Orthorhombic Mg3Cd2Zn3Te8 from first principles

Mg3Cd2Zn3Te8 was derived from Mg3Cd2Zn3Se8 (Cmm2; itself made from CdZn3Se4 by substitution) by replacing Se by Te.

How was it computed?
Structure relaxed by r2SCAN in the program VASP. Also run on that structure: the hybrid PBE0@PBE (GPAW). Relaxed separately: PBEsol (VASP).

Computing times, on virtual CPUs of a shared server
Method | k-points | One run
r2SCAN (VASP) | 4×4×2 | not given
r2SCAN (GPAW) | 4×4×2 | 8.6 min on 8 CPUs
PBEsol (VASP) | 4×4×2 | not given
GLLB-SC (GPAW) | 4×4×2 | 68 s on 6 CPUs
PBE0@PBE (GPAW) | 2×2×1 | 99 s on 4 CPUs
One run is the wall time to compute the 16-atom cell from scratch, at fixed geometry with those k-points, plus any analysis of its bands, orbitals and charges, which differs between methods.

Spin-orbit coupling is left out of the properties listed below, though the crystal holds Te.

Where are the atoms?
The crystal is orthorhombic (Cmm2). Its primitive cell in POSCAR format:
Mg3Cd2Zn3Te8
1.0
-4.4819 -4.4829 0
-4.4819 4.4829 0
0 0 -12.7652
Mg Zn Te Cd
3 3 8 2
Direct
0.5 0 0.7541
0 0.5 0.7541
0.5 0.5 0.4927
0.5 0.5 0.0088
0.5 0 0.2458
0 0.5 0.2458
0.2529 0.2529 0.6251
0.7471 0.7471 0.6251
0.2626 0.7374 0.8831
0.7374 0.2626 0.8831
0.2597 0.2597 0.1313
0.7403 0.7403 0.1313
0.2518 0.7482 0.3606
0.7482 0.2518 0.3606
0 0 0.0057
0 0 0.493

Mg has 4 Te at 2.78 to 2.79 Å; Zn has 4 Te at 2.66 to 2.68 Å; Cd has 4 Te at 2.82 to 2.83 Å.

What does the calculation predict?
Property | r2SCAN | PBE0@PBE | PBEsol
Band gap (eV) | 1.97 | 2.93 | 1.39
Formation energy (eV/atom) | −0.739 | n/a | −0.541
Volume per atom (Å³) | 32.06 | n/a | 31.45
Harmonic-mean electron mass (m_e) | 0.145 | n/a | 0.111
Harmonic-mean hole mass (m_e) | 0.32 | n/a | 0.26

In r2SCAN the gap is direct; the valence edge is mainly Te p; the conduction edge is mainly Te s and Zn s.

What is known of its stability?
At 0 K, the machine-learned potential PET-OMat-S finds no imaginary vibration in a supercell of 64 atoms.